Relaxed structures: ZrSe

In ZrSe, every Zr atom was replaced by Co or Hf. Each began in the structure of ZrSe, and the atoms and the lattice relaxed within its symmetry.

ZrSe (P63/mmc), relaxed in PBEsol (our DFT code):
{"group": "P6_3/mmc", "cell": {"a": 3.475, "c": 7.37}, "sites": [["Se", "2c", "1/3", "2/3", 0.25], ["Zr", "2a", 0, 0, 0]]}

ZrSe (P63/mmc), relaxed in optB88-vdW (VASP):
{"group": "P6_3/mmc", "cell": {"a": 3.532, "c": 7.466}, "sites": [["Se", "2c", "1/3", "2/3", 0.25], ["Zr", "2a", 0, 0, 0]]}

ZrSe (P63/mmc), relaxed in OFR2 (VASP):
{"group": "P6_3/mmc", "cell": {"a": 3.496, "c": 7.394}, "sites": [["Se", "2c", "1/3", "2/3", 0.25], ["Zr", "2a", 0, 0, 0]]}

CoSe (P63/mmc), relaxed in PBEsol (our DFT code):
{"group": "P6_3/mmc", "cell": {"a": 3.551, "c": 5.099}, "sites": [["Co", "2a", 0, 0, 0], ["Se", "2c", "1/3", "2/3", 0.25]]}

CoSe (P63/mmc), relaxed in optB88-vdW (VASP):
{"group": "P6_3/mmc", "cell": {"a": 3.611, "c": 5.237}, "sites": [["Co", "2a", 0, 0, 0], ["Se", "2c", "1/3", "2/3", 0.25]]}

HfSe (P63/mmc), relaxed in optB88-vdW (VASP):
{"group": "P6_3/mmc", "cell": {"a": 3.458, "c": 7.509}, "sites": [["Hf", "2a", 0, 0, 0], ["Se", "2c", "1/3", "2/3", 0.25]]}

HfSe (P63/mmc), relaxed in OFR2 (VASP):
{"group": "P6_3/mmc", "cell": {"a": 3.42, "c": 7.414}, "sites": [["Hf", "2a", 0, 0, 0], ["Se", "2c", "1/3", "2/3", 0.25]]}
